Crystal record: Mg3Be2CdTe6 (Cm)

Mg3Be2CdTe6 was modelled from ZnTe (P63mc) by replacing 16.7% of the Zn by Cd in an ordered pattern, then replacing Zn by Be, then replacing 60% of the Be by Mg in an ordered pattern.

Method
Structure relaxed by r2SCAN in our DFT code. Also run on that structure: G0W0@PBEsol (VASP). Relaxed separately: PBEsol (our DFT code).

Computing times, on virtual CPUs of a shared AMD EPYC server
Method | k-points | One run
r2SCAN (our DFT code) | 4×4×4 | 3 min on 1 CPU
PBEsol (our DFT code) | 4×4×4 | 89 s on 1 CPU
TPSS (VASP) | 4×4×4 | not given
HSE06 (VASP) | 2×3×3 | not given
HISS+SOC (our DFT code) | 2×3×3 | 5.8 min on 6 CPUs
G0W0@PBEsol (VASP) | 2×2×2 | not given
One run is the wall time to compute the 12-atom cell from scratch, at fixed geometry with those k-points, plus any analysis of its bands, orbitals and charges, which differs between methods.

The G0W0@PBEsol gap is rough, as its basis and k-mesh aren't fully converged. Spin-orbit coupling is left out of the properties listed below, though the crystal holds Te.

Properties
Property | r2SCAN | G0W0@PBEsol | PBEsol
Band gap (eV) | 2.71 | 3.13 | 2.07
Formation energy (eV/atom) | −0.728 | n/a | −0.547
Volume per atom (Å³) | 29.96 | n/a | 29.27
Mean static permittivity | 8.4 | n/a | 9.1
Bulk modulus (GPa) | n/a | n/a | 43

In r2SCAN the gap is direct in this ordered cell; the valence edge is mainly Te p.

Stability
At 0 K, r2SCAN finds no imaginary vibration at the zone centre. Its r2SCAN energy of mixing from Be5CdTe6 and Mg5CdTe6 in the P31m structure is +41 meV/atom.

Structure
The crystal is monoclinic (Cm). Its primitive cell in fractional coordinates:
a, b, c = 7.253, 7.564, 7.564 Å; α, β, γ = 119.96°, 90.02°, 90.02°
Cd 0.0128 0.346 0.0126
Mg 0.0093 0.656 0.667
Mg 0.0093 0.0003 0.3226
Mg 0.5024 0.9979 0.6646
Be 0.5054 0.3332 0.3339
Be 0.5054 0.6673 0.9999
Te 0.4014 0.3658 0.0325
Te 0.3944 0.6325 0.6664
Te 0.3944 0.9997 0.2992
Te 0.8875 0.996 0.6626
Te 0.8439 0.3336 0.3385
Te 0.8439 0.6718 0.0002